Zr6GaN (R-3)

Zr6GaN was modelled from Ti6GaN (R-3) by replacing Ti by Zr.

How was it computed?
The geometry is from r2SCAN (VASP, 520 eV cutoff) under symmetry constraints. Single-point runs followed with the hybrid HSE06 (VASP). Values from PBEsol (VASP) and the machine-learned potential MACE-MPA-0 follow a separate relaxation.

Computing times, on virtual CPUs of a shared Intel Xeon server
Method | k-points | One run
r2SCAN (VASP) | 8×8×8 | 7.8 min on 2 CPUs
PBEsol (VASP) | 8×8×8 | 2.9 min on 2 CPUs
SCAN+rVV10 (VASP) | 8×8×8 | 4.8 min on 4 CPUs
HSE06 (VASP) | 6×6×6 | 21 min on 16 CPUs
MACE-MPA-0 | n/a | under 1 s on 1 CPU
One run is the wall time to compute the 8-atom cell from scratch, at fixed geometry with those k-points, plus any analysis of its bands, orbitals and charges, which differs between methods. HSE06 (VASP) takes its exact exchange from every second k-point along each axis.

HSE06 tends to make a metal's bands too wide and its moments too large, so a GGA is often nearer to measurement. The density of states is a broadened average over interpolated bands, and can be 20% or more from the value at the Fermi level itself.

Where are the atoms?
data_Zr6GaN
_symmetry_space_group_name_H-M 'R-3'
_symmetry_Int_Tables_number 148
_cell_length_a 8.487
_cell_length_b 8.487
_cell_length_c 7.632
_cell_angle_alpha 90
_cell_angle_beta 90
_cell_angle_gamma 120
loop_
_atom_site_label
_atom_site_fract_x
_atom_site_fract_y
_atom_site_fract_z
N1 0 0 0.5
Zr1 0.2523 0.4151 0.0074
Ga1 0 0 0

What does the calculation predict?
Property | r2SCAN | HSE06 | PBEsol | MACE-MPA-0
Formation energy (eV/atom) | −0.630 | n/a | −0.616 | −0.578
Volume per atom (Å³) | 19.84 | n/a | 19.17 | 19.57
Bulk modulus (GPa) | n/a | n/a | n/a | 109
Density of states at E_F (states/eV per atom) | 0.83 | 0.59 | 0.94 | n/a

It has no band gap in r2SCAN, and the states at the Fermi level are mainly Zr d. It has none in HSE06 either.

What is known of its stability?
At 0 K, MACE-MPA-0 finds no imaginary vibration in a supercell of 64 atoms.